Relaxed structures: BaRu2AsP

In BaRu2AsP, every As atom was replaced by Si, Ge, Sb or Bi. Each began in the structure of BaRu2AsP, and the atoms and the lattice relaxed within its symmetry.

BaRu2AsP (I4mm), relaxed in PBEsol (our DFT code):
{"group": "I4mm", "cell": {"a": 4.07, "c": 12.045}, "sites": [["As", "2a", 0, 0, 0.649], ["Ba", "2a", 0, 0, 0.9998], ["P", "2a", 0, 0, 0.3459], ["Ru", "4b", 0, 0.5, 0.2571]]}

BaRu2AsP (I4mm), relaxed in r2SCAN-L (VASP):
{"group": "I4mm", "cell": {"a": 4.108, "c": 12.337}, "sites": [["As", "2a", 0, 0, 0.6502], ["Ba", "2a", 0, 0, 0.9996], ["P", "2a", 0, 0, 0.3448], ["Ru", "4b", 0, 0.5, 0.2571]]}

BaRu2AsP (I4mm), relaxed in HSE12s (our DFT code):
{"group": "I4mm", "cell": {"a": 4.081, "c": 12.159}, "sites": [["As", "2a", 0, 0, 0.6539], ["Ba", "2a", 0, 0, 0.0003], ["P", "2a", 0, 0, 0.3406], ["Ru", "4b", 0, 0.5, 0.257]]}

BaRu2AsP (I4mm), relaxed in HSE06 (our DFT code):
{"group": "I4mm", "cell": {"a": 4.086, "c": 12.191}, "sites": [["As", "2a", 0, 0, 0.6529], ["Ba", "2a", 0, 0, 0.0001], ["P", "2a", 0, 0, 0.3418], ["Ru", "4b", 0, 0.5, 0.257]]}

BaRu2SiP (I4mm), relaxed in r2SCAN-L (VASP):
{"group": "I4mm", "cell": {"a": 4.17, "c": 11.654}, "sites": [["Ba", "2a", 0, 0, 0.9978], ["P", "2a", 0, 0, 0.3424], ["Ru", "4b", 0, 0.5, 0.2543], ["Si", "2a", 0, 0, 0.66]]}

BaRu2SiP (I4mm), relaxed in HSE06 (our DFT code):
{"group": "I4mm", "cell": {"a": 4.161, "c": 11.445}, "sites": [["Ba", "2a", 0, 0, 0.9981], ["P", "2a", 0, 0, 0.3387], ["Ru", "4b", 0, 0.5, 0.2545], ["Si", "2a", 0, 0, 0.6629]]}

BaRu2GeP (I4mm), relaxed in PBEsol (our DFT code):
{"group": "I4mm", "cell": {"a": 4.162, "c": 11.32}, "sites": [["Ba", "2a", 0, 0, 0.9982], ["Ge", "2a", 0, 0, 0.6484], ["P", "2a", 0, 0, 0.3449], ["Ru", "4b", 0, 0.5, 0.2587]]}

BaRu2GeP (I4mm), relaxed in r2SCAN-L (VASP):
{"group": "I4mm", "cell": {"a": 4.19, "c": 11.779}, "sites": [["Ba", "2a", 0, 0, 0.9976], ["Ge", "2a", 0, 0, 0.6513], ["P", "2a", 0, 0, 0.3424], ["Ru", "4b", 0, 0.5, 0.2587]]}

BaRu2GeP (I4mm), relaxed in HSE06 (our DFT code):
{"group": "I4mm", "cell": {"a": 4.197, "c": 11.451}, "sites": [["Ba", "2a", 0, 0, 0.998], ["Ge", "2a", 0, 0, 0.6549], ["P", "2a", 0, 0, 0.3385], ["Ru", "4b", 0, 0.5, 0.2587]]}

BaRu2SbP (I4mm), relaxed in PBEsol (our DFT code):
{"group": "I4mm", "cell": {"a": 4.151, "c": 12.515}, "sites": [["Ba", "2a", 0, 0, 0.9894], ["P", "2a", 0, 0, 0.3445], ["Ru", "4b", 0, 0.5, 0.2657], ["Sb", "2a", 0, 0, 0.6434]]}

BaRu2SbP (I4mm), relaxed in r2SCAN-L (VASP):
{"group": "I4mm", "cell": {"a": 4.186, "c": 12.882}, "sites": [["Ba", "2a", 0, 0, 0.9887], ["P", "2a", 0, 0, 0.3435], ["Ru", "4b", 0, 0.5, 0.2654], ["Sb", "2a", 0, 0, 0.6457]]}

BaRu2SbP (I4mm), relaxed in HSE06 (our DFT code):
{"group": "I4mm", "cell": {"a": 4.171, "c": 12.682}, "sites": [["Ba", "2a", 0, 0, 0.9899], ["P", "2a", 0, 0, 0.3399], ["Ru", "4b", 0, 0.5, 0.2656], ["Sb", "2a", 0, 0, 0.6476]]}

BaRu2BiP (I4mm), relaxed in PBEsol (our DFT code):
{"group": "I4mm", "cell": {"a": 4.137, "c": 13.071}, "sites": [["Ba", "2a", 0, 0, 0.9806], ["Bi", "2a", 0, 0, 0.6411], ["P", "2a", 0, 0, 0.3464], ["Ru", "4b", 0, 0.5, 0.2704]]}

BaRu2BiP (I4mm), relaxed in HSE12s (our DFT code):
{"group": "I4mm", "cell": {"a": 4.158, "c": 13.168}, "sites": [["Ba", "2a", 0, 0, 0.9816], ["Bi", "2a", 0, 0, 0.6458], ["P", "2a", 0, 0, 0.3404], ["Ru", "4b", 0, 0.5, 0.2705]]}

BaRu2BiP (I4mm), relaxed in HSE06 (our DFT code):
{"group": "I4mm", "cell": {"a": 4.155, "c": 13.258}, "sites": [["Ba", "2a", 0, 0, 0.9808], ["Bi", "2a", 0, 0, 0.6453], ["P", "2a", 0, 0, 0.3419], ["Ru", "4b", 0, 0.5, 0.2704]]}

BaRu2SbP (I4mm), held on the lattice of BaRu2AsP, relaxed in r2SCAN (our DFT code):
{"group": "I4mm", "cell": {"a": 4.09, "c": 12.369}, "sites": [["Ba", "2a", 0, 0, 0.9904], ["P", "2a", 0, 0, 0.3466], ["Ru", "4b", 0, 0.5, 0.2653], ["Sb", "2a", 0, 0, 0.6412]]}

BaRu2SbP (I4mm), held on the lattice of BaRu2AsP, relaxed in PBEsol (our DFT code):
{"group": "I4mm", "cell": {"a": 4.07, "c": 12.045}, "sites": [["Ba", "2a", 0, 0, 0.9906], ["P", "2a", 0, 0, 0.3495], ["Ru", "4b", 0, 0.5, 0.2656], ["Sb", "2a", 0, 0, 0.6376]]}

BaRu2SbP (I4mm), held on the lattice of BaRu2AsP, relaxed in r2SCAN-L (VASP):
{"group": "I4mm", "cell": {"a": 4.108, "c": 12.338}, "sites": [["Ba", "2a", 0, 0, 0.9903], ["P", "2a", 0, 0, 0.348], ["Ru", "4b", 0, 0.5, 0.2652], ["Sb", "2a", 0, 0, 0.6401]]}

BaRu2SbP (I4mm), held on the lattice of BaRu2AsP, relaxed in HSE06 (our DFT code):
{"group": "I4mm", "cell": {"a": 4.086, "c": 12.19}, "sites": [["Ba", "2a", 0, 0, 0.9911], ["P", "2a", 0, 0, 0.3451], ["Ru", "4b", 0, 0.5, 0.2655], ["Sb", "2a", 0, 0, 0.6417]]}
